Relaxed structures: WMoS3Se

A uniaxial stress strained a sheet of WMoS3Se in its plane, at right angles to a shortest lattice vector. Positive strain is tensile. The atoms and the rest of the lattice relaxed, so that the only stress is the imposed one.

A sheet of WMoS3Se, -1.6% uniaxial strain in its plane, at right angles to a shortest lattice vector, relaxed in r2SCAN (VASP):
6
Lattice="5.4784 0 0 0 3.2311 0 0 0 16.2979" pbc="T T F"
Se 0.913 1.616 6.51
S 3.652 0 6.679
W 5.463 0 8.226
Mo 2.761 1.616 8.224
S 3.651 0 9.786
S 0.909 1.616 9.754

A sheet of WMoS3Se, -1.6% uniaxial strain in its plane, at right angles to a shortest lattice vector, relaxed in PBEsol (VASP):
6
Lattice="5.4061 0 0 0 3.1879 0 0 0 16.2979" pbc="T T F"
Se 0.903 1.594 6.498
S 3.601 0 6.671
W 5.394 0 8.227
Mo 2.722 1.594 8.224
S 3.598 0 9.792
S 0.9 1.594 9.766

A sheet of WMoS3Se, -0.8% uniaxial strain in its plane, at right angles to a shortest lattice vector, relaxed in r2SCAN (VASP):
6
Lattice="5.523 0 0 0 3.2246 0 0 0 16.2979" pbc="T T F"
Se 0.921 1.612 6.514
S 3.683 0 6.681
W 5.504 0 8.226
Mo 2.783 1.612 8.224
S 3.682 0 9.784
S 0.917 1.612 9.751

A sheet of WMoS3Se, -0.8% uniaxial strain in its plane, at right angles to a shortest lattice vector, relaxed in PBEsol (VASP):
6
Lattice="5.4501 0 0 0 3.1821 0 0 0 16.2979" pbc="T T F"
Se 0.911 1.591 6.503
S 3.631 0 6.674
W 5.435 0 8.227
Mo 2.743 1.591 8.224
S 3.629 0 9.789
S 0.908 1.591 9.762

A sheet of WMoS3Se, +0.8% uniaxial strain in its plane, at right angles to a shortest lattice vector, relaxed in r2SCAN (VASP):
6
Lattice="5.6121 0 0 0 3.2126 0 0 0 16.2979" pbc="T T F"
Se 0.937 1.606 6.522
S 3.745 0 6.686
W 5.586 0 8.226
Mo 2.826 1.606 8.224
S 0.933 1.606 9.743
S 3.744 0 9.778

A sheet of WMoS3Se, +0.8% uniaxial strain in its plane, at right angles to a shortest lattice vector, relaxed in PBEsol (VASP):
6
Lattice="5.538 0 0 0 3.1715 0 0 0 16.2979" pbc="T T F"
Se 0.928 1.586 6.512
S 3.693 0 6.68
W 5.515 0 8.227
Mo 2.786 1.586 8.224
S 3.691 0 9.783
S 0.925 1.586 9.754

A sheet of WMoS3Se, +1.6% uniaxial strain in its plane, at right angles to a shortest lattice vector, relaxed in r2SCAN (VASP):
6
Lattice="5.6566 0 0 0 3.2068 0 0 0 16.2979" pbc="T T F"
Se 0.945 1.603 6.526
S 3.776 0 6.689
W 5.628 0 8.225
Mo 2.848 1.603 8.224
S 0.941 1.603 9.739
S 3.775 0 9.776

A sheet of WMoS3Se, +1.6% uniaxial strain in its plane, at right angles to a shortest lattice vector, relaxed in PBEsol (VASP):
6
Lattice="5.5819 0 0 0 3.1666 0 0 0 16.2979" pbc="T T F"
Se 0.936 1.583 6.516
S 3.723 0 6.683
W 5.556 0 8.227
Mo 2.807 1.583 8.223
S 0.933 1.583 9.749
S 3.722 0 9.78

A sheet of WMoS3Se, +1.6% uniaxial strain in its plane, at right angles to a shortest lattice vector, other dimensions held, relaxed in r2SCAN (VASP):
6
Lattice="5.6566 0 0 0 3.2185 0 0 0 16.2979" pbc="T T F"
Se 0.944 1.609 6.528
S 3.776 0 6.691
W 5.628 0 8.225
Mo 2.849 1.609 8.224
S 0.94 1.609 9.737
S 3.775 0 9.774

A sheet of WMoS3Se, +1.6% uniaxial strain in its plane, at right angles to a shortest lattice vector, other dimensions held, relaxed in PBEsol (VASP):
6
Lattice="5.5819 0 0 0 3.1765 0 0 0 16.2979" pbc="T T F"
Se 0.935 1.588 6.518
S 3.723 0 6.684
W 5.556 0 8.227
Mo 2.808 1.588 8.223
S 0.932 1.588 9.747
S 3.721 0 9.778
